Relaxed structures: Ti7PtSi8

In Ti7PtSi8, one Si atom in 16 (site 1 of 8) was replaced by Al, Ga or As. All runs used one cell of 32 atoms, in which the atoms and the lattice relaxed.

Ti7PtSi8 (Pm), relaxed in PBE:
{"group": "Pm", "cell": {"a": 6.487, "b": 3.688, "c": 9.967, "beta": 90.12}, "sites": [["Pt", "1a", 0.3251, 0, 0.8107], ["Si", "1a", 0.4539, 0, 0.0744], ["Si", "1a", 0.4583, 0, 0.5723], ["Si", "1a", 0.952, 0, 0.6775], ["Si", "1a", 0.9544, 0, 0.1783], ["Si", "1b", 0.0424, 0.5, 0.3235], ["Si", "1b", 0.0515, 0.5, 0.82], ["Si", "1b", 0.5397, 0.5, 0.9251], ["Si", "1b", 0.5441, 0.5, 0.427], ["Ti", "1a", 0.3231, 0, 0.3161], ["Ti", "1a", 0.824, 0, 0.439], ["Ti", "1a", 0.8263, 0, 0.9383], ["Ti", "1b", 0.174, 0.5, 0.0668], ["Ti", "1b", 0.1763, 0.5, 0.5648], ["Ti", "1b", 0.6733, 0.5, 0.1809], ["Ti", "1b", 0.6816, 0.5, 0.6853]]}

Al substituting for Si (site 1 of 8) in Ti7PtSi8 (Pm), 1 in 16, relaxed in PBE:
32
Lattice="0 -7.4397 0 6.4733 -3.7199 -0.0151 -0.0231 3.7199 9.9659" pbc="T T T"
Ti 1.153 -7.44 0.626
Ti 1.12 -3.72 0.644
Si 2.982 -5.57 0.737
Si 2.982 -1.869 0.737
Si 6.142 -9.327 1.783
Pt 4.381 -7.44 1.794
Si 6.142 -5.553 1.783
Pt 4.395 -3.72 1.863
Ti 1.999 -5.429 3.105
Ti 1.999 -2.01 3.105
Si 0.151 -3.72 3.239
Si 0.444 0 3.235
Al 3.481 -7.44 4.153
Ti 5.349 -5.489 4.337
Si 3.496 -3.72 4.267
Ti 5.349 -1.951 4.337
Ti 1.102 -3.72 5.588
Ti 1.109 0 5.633
Si 2.944 -5.586 5.682
Si 2.944 -1.854 5.682
Si 6.18 -5.582 6.743
Si 6.18 -1.857 6.743
Ti 4.368 -3.72 6.816
Ti 4.367 0 6.82
Ti 2.103 -5.58 8.16
Si 0.288 -3.72 8.2
Ti 2.103 -1.86 8.16
Si 0.275 0 8.21
Si 3.514 -3.72 9.219
Si 3.511 0 9.219
Ti 5.326 -5.593 9.296
Ti 5.326 -1.847 9.296

Ga substituting for Si (site 1 of 8) in Ti7PtSi8 (Pm), 1 in 16, relaxed in PBE:
32
Lattice="0 -7.4099 0 6.492 -3.7049 -0.0058 -0.0089 3.7049 9.9775" pbc="T T T"
Ti 1.128 -7.41 0.618
Ti 1.101 -3.705 0.631
Si 2.976 -5.55 0.744
Si 2.976 -1.86 0.744
Pt 4.446 -7.41 1.738
Si 6.161 -9.284 1.798
Si 6.161 -5.535 1.798
Pt 4.402 -3.705 1.877
Ti 2.029 -5.468 3.124
Ti 2.029 -1.942 3.124
Si 0.221 -3.705 3.237
Si 0.394 0 3.234
Ga 3.537 -7.41 4.181
Si 3.512 -3.705 4.27
Ti 5.372 -5.488 4.356
Ti 5.372 -1.922 4.356
Ti 1.121 -3.705 5.599
Ti 1.115 0 5.627
Si 2.956 -5.558 5.709
Si 2.956 -1.852 5.709
Si 6.206 -5.56 6.758
Ti 4.388 -3.705 6.831
Si 6.206 -1.85 6.758
Ti 4.393 0 6.849
Ti 2.114 -5.564 8.177
Si 0.297 -3.705 8.204
Ti 2.114 -1.846 8.177
Si 0.281 0 8.21
Si 3.528 -3.705 9.234
Si 3.532 0 9.245
Ti 5.352 -5.57 9.315
Ti 5.352 -1.84 9.315

As substituting for Si (site 1 of 8) in Ti7PtSi8 (Pm), 1 in 16, relaxed in PBE:
32
Lattice="0 -7.3826 0 6.5029 -3.6913 -0.0151 -0.0227 3.6913 10.0328" pbc="T T T"
Ti 1.124 -7.383 0.618
Ti 1.087 -3.691 0.633
Si 2.968 -5.53 0.744
Si 2.968 -1.852 0.744
Pt 4.576 -7.383 1.502
Si 6.166 -9.268 1.8
Si 6.166 -5.497 1.8
Pt 4.296 -3.691 1.912
Ti 2.066 -5.562 3.173
Si 0.317 -3.691 3.228
Ti 2.066 -1.821 3.173
Si 0.297 0 3.254
As 3.577 -7.383 4.218
Si 3.511 -3.691 4.304
Ti 5.372 -5.526 4.381
Ti 5.372 -1.857 4.381
Ti 1.114 -3.691 5.629
Ti 1.139 0 5.651
Si 2.925 -5.501 5.813
Si 2.925 -1.882 5.813
Si 6.209 -5.542 6.784
Si 6.209 -1.841 6.784
Ti 4.389 -3.691 6.876
Ti 4.37 0 6.865
Si 0.293 -3.691 8.237
Ti 2.09 -1.826 8.241
Ti 2.09 1.826 8.241
Si 0.254 0 8.257
Ti 5.355 -5.575 9.343
Si 3.511 -3.691 9.252
Ti 5.355 -1.808 9.343
Si 3.525 0 9.29
